Relaxed structures: TaNb3O10

One point defect at a time was put into TaNb3O10: O vacancy (site 10 of 10); Ta-on-Nb antisite (site 3 of 3). The perfect cell has 28 atoms. Its lattice was held, and the atoms relaxed.

TaNb3O10 (started in P1), relaxed in r2SCAN+rVV10:
{"group": "Cm", "cell": {"a": 12.899, "b": 3.82, "c": 7.88, "beta": 90.69}, "sites": [["Nb", "2a", 0.1458, 0, 0.0285], ["Nb", "2a", 0.3532, 0.5, 0.9694], ["Nb", "2a", 0.3552, 0.5, 0.4699], ["O", "2a", 0.0006, 0, 0.499], ["O", "2a", 0.1488, 0, 0.758], ["O", "2a", 0.1493, 0, 0.2568], ["O", "2a", 0.1841, 0.5, 0.5016], ["O", "2a", 0.1849, 0.5, 0.0026], ["O", "2a", 0.3141, 0, 0.4986], ["O", "2a", 0.3155, 0, 0.9988], ["O", "2a", 0.3505, 0.5, 0.244], ["O", "2a", 0.3508, 0.5, 0.7429], ["O", "2a", 0.4994, 0.5, 0.0015], ["Ta", "2a", 0.148, 0, 0.5285]]}

A neutral O vacancy (site 10 of 10) in TaNb3O10 (P1), 28-atom cell, relaxed in HSE06:
27
Lattice="-6.4325 1.9111 -0.0126 0 7.6443 0 0.1009 3.8222 -7.8931" pbc="T T T"
O 0.074 3.85 -7.884
O -6.306 9.341 -7.864
O -3.943 11.461 -7.876
Nb -4.456 5.744 -7.683
Nb -4.436 9.536 -7.669
O -1.835 3.817 -5.957
O -4.437 5.883 -5.912
O -1.843 7.665 -5.948
O -4.402 9.444 -5.893
Nb -1.808 3.834 -4.197
Nb -1.815 7.66 -4.194
O -4.02 3.837 -4.026
O -6.375 5.749 -3.967
O -2.345 5.743 -3.975
O -6.376 9.573 -3.974
O -2.341 9.571 -3.95
O -4.01 7.66 -3.853
Ta -4.48 5.741 -3.721
Ta -4.485 9.578 -3.722
O -1.906 3.836 -2.023
O -1.886 7.635 -2.01
O -4.494 5.635 -1.923
O -4.512 9.692 -1.92
Nb -1.865 3.806 -0.258
Nb -1.907 7.643 -0.249
O -2.425 1.926 -0.033
O -2.386 5.693 -0.026

A neutral O vacancy (site 10 of 10) in TaNb3O10 (P1), 28-atom cell, relaxed in PBEsol (doubtful: it relaxed to a cell whose proportions differ from the given one's by over 8%):
27
Lattice="-6.4493 1.9128 -0.0137 0 7.6512 0 0.0998 3.8256 -7.8653" pbc="T T T"
O 0.074 11.44 -7.861
O -3.972 11.464 -7.852
O -6.314 9.237 -7.838
Nb -4.463 5.732 -7.685
Nb -4.444 9.538 -7.667
O -1.853 3.818 -5.945
O -4.446 5.918 -5.888
O -1.858 7.685 -5.94
O -4.408 9.462 -5.862
Nb -1.817 3.855 -4.157
Nb -1.824 7.685 -4.154
O -4.037 3.858 -4.03
O -6.39 5.779 -3.955
O -2.354 5.765 -3.965
O -6.392 9.605 -3.958
O -2.351 9.594 -3.926
O -4.033 7.686 -3.825
Ta -4.491 5.763 -3.737
Ta -4.497 9.606 -3.731
O -1.914 3.845 -2.024
O -1.906 7.635 -2.017
O -4.496 5.636 -1.914
O -4.517 9.753 -1.903
Nb -1.852 3.792 -0.229
Nb -1.914 7.63 -0.226
O -2.417 1.91 -0.023
O -2.392 5.678 -0.02

A neutral O vacancy (site 10 of 10) in TaNb3O10 (P1), 28-atom cell, relaxed in r2SCAN:
27
Lattice="-6.4632 1.9128 -0.0091 0 7.6512 0 0.1056 3.8256 -7.9016" pbc="T T T"
O -6.329 9.287 -7.867
O -3.969 11.469 -7.889
O 0.079 11.476 -7.896
Nb -4.471 5.746 -7.697
Nb -4.452 9.538 -7.681
O -1.85 3.82 -5.971
O -1.855 7.679 -5.962
O -4.448 5.903 -5.907
O -4.411 9.453 -5.886
Nb -1.813 3.845 -4.192
Nb -1.82 7.675 -4.188
O -4.045 3.848 -4.04
O -6.399 5.766 -3.969
O -2.358 5.756 -3.977
O -6.4 9.591 -3.975
O -2.354 9.586 -3.947
O -4.038 7.676 -3.842
Ta -4.501 5.753 -3.73
Ta -4.506 9.596 -3.729
O -1.915 3.843 -2.034
O -1.902 7.642 -2.022
O -4.508 5.631 -1.921
O -4.526 9.731 -1.916
Nb -1.863 3.803 -0.248
Nb -1.914 7.643 -0.242
O -2.431 1.921 -0.025
O -2.396 5.691 -0.021

A neutral O vacancy (site 10 of 10) in TaNb3O10 (P1), 28-atom cell, relaxed in r2SCAN+rVV10:
27
Lattice="-6.4497 1.9102 -0.009 0 7.6406 0 0.1056 3.8203 -7.8795" pbc="T T T"
O -3.967 11.45 -7.869
O 0.078 11.454 -7.871
O -6.315 9.238 -7.844
Nb -4.461 5.739 -7.677
Nb -4.443 9.516 -7.662
O -1.853 3.814 -5.96
O -1.855 7.674 -5.952
O -4.435 5.905 -5.884
O -4.398 9.439 -5.863
Nb -1.81 3.844 -4.179
Nb -1.816 7.669 -4.174
O -4.037 3.847 -4.036
O -6.384 5.765 -3.96
O -2.351 5.752 -3.968
O -6.386 9.582 -3.964
O -2.347 9.576 -3.932
O -4.029 7.669 -3.824
Ta -4.49 5.749 -3.723
Ta -4.495 9.588 -3.72
O -1.913 3.841 -2.033
O -1.9 7.629 -2.023
O -4.495 5.619 -1.912
O -4.515 9.731 -1.904
Nb -1.858 3.793 -0.244
Nb -1.912 7.627 -0.239
O -2.427 1.914 -0.024
O -2.39 5.681 -0.021

A neutral Ta-on-Nb antisite (site 3 of 3) in TaNb3O10 (P1), 28-atom cell, relaxed in HSE06:
28
Lattice="-6.4325 1.9111 -0.0126 0 7.6443 0 0.1009 3.8222 -7.8931" pbc="T T T"
O 0.09 3.823 -7.884
O -3.953 7.643 -7.88
O -6.329 9.555 -7.903
O -3.948 11.467 -7.875
Nb -4.458 5.734 -7.673
Nb -4.455 9.554 -7.67
O -1.831 7.645 -5.976
O -1.832 3.822 -5.949
O -4.454 5.734 -5.893
O -4.447 9.554 -5.89
Nb -1.81 3.82 -4.189
Ta -1.832 7.646 -4.186
O -6.379 5.737 -3.962
O -2.34 5.732 -3.966
O 0.05 7.641 -3.951
O -2.338 9.557 -3.964
O -4.012 3.821 -3.94
O -3.992 7.645 -3.944
Ta -4.485 5.729 -3.724
Ta -4.498 9.56 -3.726
O -1.883 3.822 -2.005
O -1.879 7.644 -2.025
O -4.499 5.738 -1.933
O -4.508 9.55 -1.931
Nb -1.885 7.645 -0.254
Nb -1.879 3.822 -0.234
O -2.38 1.905 -0.022
O -2.376 5.739 -0.022

A neutral Ta-on-Nb antisite (site 3 of 3) in TaNb3O10 (P1), 28-atom cell, relaxed in PBEsol (doubtful: it relaxed to a cell whose proportions differ from the given one's by over 8%):
28
Lattice="-6.4493 1.9128 -0.0137 0 7.6512 0 0.0998 3.8256 -7.8653" pbc="T T T"
O 0.09 3.826 -7.856
O -3.967 7.651 -7.858
O -6.348 9.563 -7.878
O -3.963 11.477 -7.853
Nb -4.467 5.739 -7.67
Nb -4.465 9.563 -7.668
O -1.845 7.652 -5.961
O -1.848 3.825 -5.94
O -4.457 5.74 -5.861
O -4.453 9.562 -5.859
Nb -1.817 3.823 -4.15
Ta -1.839 7.653 -4.148
O -4.026 3.824 -3.929
O -6.392 5.742 -3.949
O -2.344 5.738 -3.95
O 0.05 7.648 -3.936
O -4.006 7.652 -3.932
O -2.343 9.564 -3.947
Ta -4.493 5.734 -3.736
Ta -4.508 9.568 -3.737
O -1.899 3.826 -2.013
O -1.894 7.651 -2.027
O -4.504 5.743 -1.92
O -4.512 9.559 -1.919
Nb -1.887 3.825 -0.212
Nb -1.892 7.651 -0.227
O -2.383 1.908 -0.017
O -2.38 5.743 -0.018

A neutral Ta-on-Nb antisite (site 3 of 3) in TaNb3O10 (P1), 28-atom cell, relaxed in r2SCAN:
28
Lattice="-6.4632 1.9128 -0.0091 0 7.6512 0 0.1056 3.8256 -7.9016" pbc="T T T"
O 0.096 3.827 -7.893
O -3.97 7.651 -7.891
O -6.355 9.563 -7.909
O -3.965 11.477 -7.887
Nb -4.476 5.739 -7.684
Nb -4.473 9.563 -7.682
O -1.845 3.825 -5.964
O -1.844 7.652 -5.982
O -4.464 5.739 -5.887
O -4.459 9.563 -5.884
Nb -1.814 3.823 -4.185
Ta -1.837 7.653 -4.182
O -6.402 5.744 -3.963
O -2.349 5.74 -3.967
O 0.051 7.647 -3.956
O -2.347 9.563 -3.964
O -4.035 3.824 -3.943
O -4.012 7.653 -3.947
Ta -4.504 5.734 -3.732
Ta -4.521 9.568 -3.735
O -1.899 3.826 -2.017
O -1.893 7.651 -2.036
O -4.512 5.743 -1.929
O -4.523 9.559 -1.929
Nb -1.886 3.825 -0.227
Nb -1.891 7.651 -0.246
O -2.388 1.908 -0.017
O -2.385 5.743 -0.016

A neutral Ta-on-Nb antisite (site 3 of 3) in TaNb3O10 (P1), 28-atom cell, relaxed in r2SCAN+rVV10:
28
Lattice="-6.4497 1.9102 -0.009 0 7.6406 0 0.1056 3.8203 -7.8795" pbc="T T T"
O 0.096 3.821 -7.87
O -3.962 7.64 -7.87
O -6.342 9.55 -7.887
O -3.958 11.462 -7.864
Nb -4.465 5.732 -7.664
Nb -4.462 9.55 -7.662
O -1.847 3.82 -5.953
O -1.845 7.641 -5.972
O -4.449 5.732 -5.864
O -4.445 9.549 -5.861
Nb -1.811 3.818 -4.171
Ta -1.834 7.643 -4.169
O -6.388 5.736 -3.951
O -2.342 5.732 -3.956
O -2.34 9.55 -3.953
O -4.026 3.819 -3.932
O -4.004 7.642 -3.936
O 0.052 7.637 -3.945
Ta -4.493 5.727 -3.724
Ta -4.51 9.554 -3.726
O -1.901 3.821 -2.018
O -1.894 7.639 -2.036
O -4.497 5.736 -1.918
O -4.509 9.545 -1.918
Nb -1.884 3.82 -0.225
Nb -1.889 7.641 -0.243
O -2.382 1.906 -0.017
O -2.379 5.735 -0.015
